Computed properties of Li3AgCl4 (R3m)

Li3AgCl4 was built from Li3CuCl4 (R3m) by replacing Cu by Ag.

How was it computed?
PBEsol: plane-wave DFT (VASP), gave the structure
HSE06: hybrid DFT (VASP), relaxed for itself
PET-MAD-S 1.6+D3(BJ): machine-learned potential, relaxed for itself

Computing times, on virtual CPUs of a shared Intel Xeon server
Method | k-points | One run
PBEsol (VASP) | 7×7×7 | 2.3 min on 1 CPU
r2SCAN (VASP) | 7×7×7 | 4.9 min on 6 CPUs
r2SCAN-L (VASP) | 7×7×7 | 2.7 min on 12 CPUs
DD-r2SCANH (VASP) | 4×4×4 | 2.8 min on 16 CPUs
HSE06 (VASP) | 4×4×4 | 4.3 min on 16 CPUs
PET-MAD-S 1.6+D3(BJ) | n/a | under 1 s on 1 CPU
One run is the wall time to compute the 8-atom cell from scratch, at fixed geometry with those k-points, plus any analysis of its bands, orbitals and charges, which differs between methods. One run of DD-r2SCANH (VASP) leaves out the run for its permittivity. Semilocal runs correct the energies, forces and stresses of HSE06 (VASP) for a coarse k-mesh, and a single run's time leaves them out.

The HSE06 k-mesh is coarse, which can put its gap about 0.05 eV off.

Where are the atoms?
data_Li3AgCl4
_symmetry_space_group_name_H-M 'R3m'
_symmetry_Int_Tables_number 160
_cell_length_a 3.905
_cell_length_b 3.905
_cell_length_c 38.863
_cell_angle_alpha 90
_cell_angle_beta 90
_cell_angle_gamma 120
loop_
_atom_site_label
_atom_site_fract_x
_atom_site_fract_y
_atom_site_fract_z
Li1 0 0 0.0045
Li2 0 0 0.751
Li3 0 0 0.4978
Cl1 0 0 0.944
Cl2 0 0 0.6907
Cl3 0 0 0.4374
Cl4 0 0 0.1829
Ag1 0 0 0.2469

Li has 4 Cl at 2.34 to 2.38 Å; Ag has 4 Cl at 2.49 to 2.55 Å.

What is known of its stability?
At 0 K, PBEsol finds a vibration that is very soft or unstable, though local-orbital WC in the program SIESTA finds no imaginary vibration at the zone centre.

What does the calculation predict?
Property | PBEsol | HSE06 | PET-MAD-S 1.6+D3(BJ)
Band gap (eV) | 2.63 | 4.20 | n/a
Formation energy (eV/atom) | −1.489 | −1.601 | −1.738
Volume per atom (Å³) | 21.38 | 22.21 | 21.35
Bulk modulus (GPa) | 27 | n/a | 27
Harmonic-mean electron mass (m_e) | 0.598 | n/a | n/a
Harmonic-mean hole mass (m_e) | 2.15 | n/a | n/a

In PBEsol the gap is direct; the valence edge is mainly Ag d and Cl p. The hybrid DD-r2SCANH in the program VASP disagrees on the band gap, giving 5.99 eV. r2SCAN-L in the program VASP disagrees on the harmonic-mean electron mass, giving 0.777 m_e.